CaYCuS3 (C2/m)

CaYCuS3 was modelled from CaYAgS3 (C2/m) by replacing Ag by Cu.

We optimised the atoms and lattice with plane-wave HSE06, keeping the symmetry. For comparison we relaxed it with r2SCAN and the machine-learned potential SevenNet-l3i5.

Computing times, on virtual CPUs of a shared Intel Xeon server
Method | k-points | One run
HSE06 | 4×2×4 | 86 s on 2 CPUs
r2SCAN | 7×4×7 | 4.3 min on 1 CPU
r2SCAN+D3(BJ)-ATM | 7×4×7 | 1.9 min on 1 CPU
DSH | 4×2×4 | 2.1 min on 2 CPUs
SevenNet-l3i5 | n/a | under 1 s on 1 CPU
One run is the wall time to compute the 12-atom cell from scratch, at fixed geometry with those k-points, plus any analysis of its bands, orbitals and charges, which differs between methods. One run of DSH leaves out the run for its permittivity. Semilocal runs correct the energies, forces and stresses of HSE06 for a coarse k-mesh, and a single run's time leaves them out.

The formation energy's elemental references include the S8 molecule. The HSE06 k-mesh is coarse, which can put its gap about 0.05 eV off.

The crystal is monoclinic (C2/m). Its primitive cell in POSCAR format:
CaYCuS3
1.0
0 3.8331 0
-1.8907 0 7.4961
8.7661 -1.9165 0.0964
S Ca Y Cu
6 2 2 2
Direct
0 0 0
0.5 0.5 0
0.1757 0.3437 0.3514
0.8243 0.6563 0.6486
0.1697 0.8309 0.3394
0.8303 0.1691 0.6606
0.3786 0.9349 0.7571
0.6214 0.0651 0.2429
0.3376 0.4152 0.6753
0.6624 0.5848 0.3247
0.0322 0.7095 0.0645
0.9678 0.2905 0.9355

Ca has 6 S at 2.82 to 2.90 Å; Y has 6 S at 2.68 to 2.77 Å; Cu has 4 S at 2.37 to 2.49 Å.

Band gap (eV): HSE06 gives 1.59, r2SCAN gives 0.78
Formation energy (eV/atom): HSE06 gives −1.811, r2SCAN gives −1.863, SevenNet-l3i5 gives −1.603
Volume per atom (Å³): HSE06 gives 21.05, r2SCAN gives 20.98, SevenNet-l3i5 gives 21.19
Bulk modulus (GPa): SevenNet-l3i5 gives 58
Harmonic-mean electron mass (m_e): r2SCAN gives 0.412
Shear modulus (GPa): SevenNet-l3i5 gives 31

The hybrid DSH in a DFT program disagrees on the band gap, giving 2.26 eV.

At 0 K, HSE06 finds no imaginary vibration at the zone centre, though r2SCAN finds a vibration that is very soft or unstable.